Relaxed structures: BaS2

One point defect at a time was put into BaS2: S vacancy; Ba vacancy; O interstitial. The perfect cell has 24 atoms. Its lattice was held, and the atoms relaxed.

BaS2 (C2/c), relaxed in r2SCAN:
{"group": "C2/c", "cell": {"a": 9.354, "b": 4.785, "c": 9.074, "beta": 118.29}, "sites": [["Ba", "4e", 0, 0.1431, 0.75], ["S", "8f", 0.1614, 0.3531, 0.5211]]}

BaS2 (C2/c), relaxed in r2SCAN+rVV10:
{"group": "C2/c", "cell": {"a": 9.304, "b": 4.74, "c": 9.027, "beta": 118.33}, "sites": [["Ba", "4e", 0, 0.1438, 0.75], ["S", "8f", 0.1612, 0.353, 0.5221]]}

A neutral S vacancy in BaS2 (C2/c), 24-atom cell, relaxed in r2SCAN:
23
Lattice="-5.0728 0 -7.9783 0 -9.5693 0 -4.2809 -4.7846 8.0009" pbc="T T T"
Ba -6.135 -3.978 -5.878
S -3.964 -5.506 -4.13
S -5.382 -10.971 -3.888
S -5.813 -6.481 -3.807
Ba -8.092 -10.314 -2.1
Ba -3.658 -7.873 -1.958
Ba -3.641 -3.098 -1.982
S -1.396 -6.436 -0.199
S -6.113 -4.108 -0.155
S -1.452 -1.7 -0.17
S -6.093 -8.883 -0.112
S -7.948 -12.685 0.195
S -3.282 -10.281 0.191
S -7.945 -7.91 0.174
S -3.257 -5.51 0.197
Ba -5.782 -11.286 2.023
Ba -1.11 -8.871 1.987
Ba -5.753 -6.514 1.987
S -3.572 -7.858 3.81
S -3.693 -3.198 3.889
S -5.562 -13.731 4.146
S -5.39 -8.864 4.188
Ba -3.261 -5.504 6.016

A neutral S vacancy in BaS2 (C2/c), 24-atom cell, relaxed in PBE:
23
Lattice="-5.0588 0 -8.0239 0 -9.6153 0 -4.2528 -4.8077 8.0364" pbc="T T T"
Ba -6.111 -4.006 -5.908
S -3.94 -5.513 -4.153
S -5.466 -11.098 -3.926
S -5.779 -6.543 -3.832
Ba -8.078 -10.353 -2.112
Ba -3.649 -3.085 -2.01
Ba -3.615 -7.851 -1.948
S -1.373 -6.484 -0.181
S -6.075 -4.146 -0.157
S -1.445 -1.726 -0.18
S -6.055 -8.937 -0.134
S -7.913 -12.738 0.195
S -3.27 -10.303 0.17
S -7.898 -7.916 0.177
S -3.229 -5.502 0.189
Ba -5.747 -11.35 2.024
Ba -1.098 -8.954 2.007
Ba -5.683 -6.559 1.973
S -3.536 -7.881 3.833
S -3.678 -3.205 3.923
S -5.56 -13.812 4.143
S -5.366 -8.91 4.193
Ba -3.238 -5.514 6.04

A neutral S vacancy in BaS2 (C2/c), 24-atom cell, relaxed in r2SCAN+rVV10:
23
Lattice="-5.0422 0 -7.9315 0 -9.4794 0 -4.2616 -4.7397 7.9582" pbc="T T T"
Ba -6.104 -3.948 -5.853
S -3.942 -5.461 -4.112
S -5.242 -10.805 -3.867
S -5.799 -6.414 -3.776
Ba -8.026 -10.215 -2.096
Ba -3.656 -7.843 -1.966
Ba -3.605 -3.093 -1.953
S -1.394 -6.367 -0.224
S -6.082 -4.07 -0.157
S -1.437 -1.681 -0.172
S -6.058 -8.797 -0.1
S -7.917 -12.555 0.193
S -3.274 -10.195 0.213
S -7.926 -7.854 0.169
S -3.266 -5.481 0.218
Ba -5.753 -11.182 2.018
Ba -1.109 -8.761 1.962
Ba -5.791 -6.447 2.01
S -3.562 -7.781 3.773
S -3.645 -3.16 3.855
S -5.514 -13.587 4.139
S -5.367 -8.796 4.187
Ba -3.248 -5.456 5.984

A neutral Ba vacancy in BaS2 (C2/c), 24-atom cell, spin-polarized, relaxed in r2SCAN:
23
Lattice="-5.0728 0 -7.9783 0 -9.5693 0 -4.2809 -4.7846 8.0009" pbc="T T T"
S -3.965 -0.719 -4.238
S -3.999 -5.4 -4.119
S -5.774 -1.684 -3.894
S -5.741 -6.442 -3.809
Ba -8.267 -5.505 -1.961
Ba -3.607 -2.968 -1.989
S -1.472 -6.442 -0.168
S -6.127 -8.953 -0.144
S -6.103 -4.038 -0.146
S -1.439 -1.684 -0.084
S -3.215 -5.4 0.141
S -7.957 -12.655 0.166
S -7.939 -7.958 0.186
S -3.249 -10.288 0.26
Ba -5.673 -6.542 1.898
Ba -1.07 -8.829 2
Ba -1.07 -4.106 2
Ba -5.821 -11.326 2.125
S -3.555 -3.173 3.837
S -3.538 -7.87 3.857
S -5.392 -8.823 4.169
S -5.367 -4.168 4.167
Ba -3.227 -10.289 5.984

A neutral Ba vacancy in BaS2 (C2/c), 24-atom cell, spin-polarized, relaxed in PBE:
23
Lattice="-5.0588 0 -8.0239 0 -9.6153 0 -4.2528 -4.8077 8.0364" pbc="T T T"
S -3.937 -0.717 -4.265
S -3.979 -5.389 -4.17
S -5.721 -6.472 -3.868
S -5.754 -1.699 -3.912
Ba -8.215 -5.513 -1.998
Ba -3.593 -2.975 -2.003
S -6.114 -9.02 -0.133
S -1.464 -6.472 -0.138
S -6.064 -4.085 -0.148
S -1.431 -1.699 -0.094
S -7.921 -12.714 0.15
S -7.914 -7.965 0.165
S -3.206 -5.389 0.164
S -3.248 -10.332 0.259
Ba -5.64 -6.604 1.895
Ba -1.063 -8.891 2.009
Ba -1.063 -4.124 2.009
Ba -5.798 -11.411 2.136
S -3.517 -7.906 3.881
S -3.524 -3.158 3.866
S -5.374 -8.892 4.178
S -5.324 -4.212 4.163
Ba -3.223 -10.321 6.029

A neutral Ba vacancy in BaS2 (C2/c), 24-atom cell, spin-polarized, relaxed in r2SCAN+rVV10:
23
Lattice="-5.0422 0 -7.9315 0 -9.4794 0 -4.2616 -4.7397 7.9582" pbc="T T T"
S -3.942 -0.688 -4.202
S -3.961 -5.379 -4.069
S -5.746 -1.681 -3.884
S -5.701 -6.41 -3.725
Ba -3.586 -2.931 -1.976
Ba -8.245 -5.461 -1.922
S -6.051 -8.839 -0.185
S -1.472 -6.41 -0.227
S -6.069 -3.987 -0.153
S -1.427 -1.681 -0.068
S -3.212 -5.379 0.116
S -7.921 -12.514 0.18
S -3.231 -10.167 0.25
S -7.887 -7.912 0.209
Ba -5.659 -6.448 1.908
Ba -1.065 -8.738 1.99
Ba -1.065 -4.108 1.99
Ba -5.776 -11.188 2.098
S -3.514 -7.775 3.826
S -3.547 -3.173 3.797
S -5.366 -8.726 4.159
S -5.384 -4.1 4.19
Ba -3.19 -10.201 5.928

A neutral O interstitial in BaS2 (C2/c), 24-atom cell, relaxed in r2SCAN:
25
Lattice="-5.0728 0 -7.9783 0 -9.5693 0 -4.2809 -4.7846 8.0009" pbc="T T T"
Ba -6.084 -8.777 -5.965
Ba -6.123 -4.213 -5.984
S -3.936 -5.529 -4.171
S -3.926 -0.694 -4.227
S -5.762 -1.701 -3.93
S -5.779 -6.484 -3.784
Ba -3.534 -3.083 -2.089
Ba -3.56 -7.897 -2.035
O -1.341 -1.683 -1.513
S -6.136 -8.883 -0.209
S -1.383 -6.474 -0.247
S -6.086 -4.075 -0.245
S -1.641 -1.704 0.043
S -7.941 -12.683 0.082
S -7.971 -7.889 0.126
S -3.233 -5.511 0.094
S -3.324 -10.094 0.337
Ba -5.793 -11.308 1.931
Ba -5.743 -6.495 1.921
S -3.53 -3.076 3.702
S -3.561 -7.872 3.76
S -5.378 -8.91 4.029
S -5.37 -13.618 4.055
Ba -3.201 -10.257 5.889
Ba -3.258 -5.475 5.92

A neutral O interstitial in BaS2 (C2/c), 24-atom cell, relaxed in PBE:
25
Lattice="-5.0588 0 -8.0239 0 -9.6153 0 -4.2528 -4.8077 8.0364" pbc="T T T"
Ba -6.062 -8.833 -6
Ba -6.098 -4.246 -6.029
S -3.905 -0.686 -4.254
S -3.911 -5.537 -4.2
S -5.741 -1.727 -3.955
S -5.756 -6.527 -3.826
Ba -3.542 -7.917 -2.054
Ba -3.518 -3.09 -2.114
O -1.346 -1.674 -1.49
S -6.049 -4.115 -0.252
S -6.099 -8.953 -0.205
S -1.362 -6.522 -0.249
S -7.91 -12.74 0.067
S -7.936 -7.915 0.099
S -3.216 -5.527 0.083
S -1.69 -1.709 0.072
S -3.349 -10.08 0.357
Ba -5.765 -11.385 1.935
Ba -5.712 -6.549 1.917
S -3.499 -3.079 3.714
S -3.53 -7.898 3.774
S -5.347 -8.969 4.045
S -5.341 -4.087 4.061
Ba -3.172 -10.297 5.914
Ba -3.233 -5.494 5.941

A neutral O interstitial in BaS2 (C2/c), 24-atom cell, relaxed in r2SCAN+rVV10:
25
Lattice="-5.0422 0 -7.9315 0 -9.4794 0 -4.2616 -4.7397 7.9582" pbc="T T T"
Ba -6.084 -4.177 -5.95
Ba -6.048 -8.691 -5.928
S -3.896 -0.694 -4.213
S -3.906 -5.482 -4.146
S -5.735 -1.689 -3.9
S -5.751 -6.425 -3.742
Ba -3.52 -3.058 -2.069
Ba -3.537 -7.839 -2.022
O -1.342 -1.641 -1.519
S -1.369 -6.416 -0.26
S -6.099 -8.799 -0.214
S -6.047 -4.032 -0.246
S -1.629 -1.693 0.038
S -7.906 -12.561 0.094
S -7.937 -7.813 0.134
S -3.222 -5.468 0.102
S -3.313 -9.998 0.352
Ba -5.768 -11.196 1.926
Ba -5.711 -6.433 1.912
S -3.539 -7.793 3.738
S -3.504 -3.045 3.666
S -5.345 -13.49 4.039
S -5.358 -8.823 4.021
Ba -3.186 -10.165 5.854
Ba -3.237 -5.418 5.89
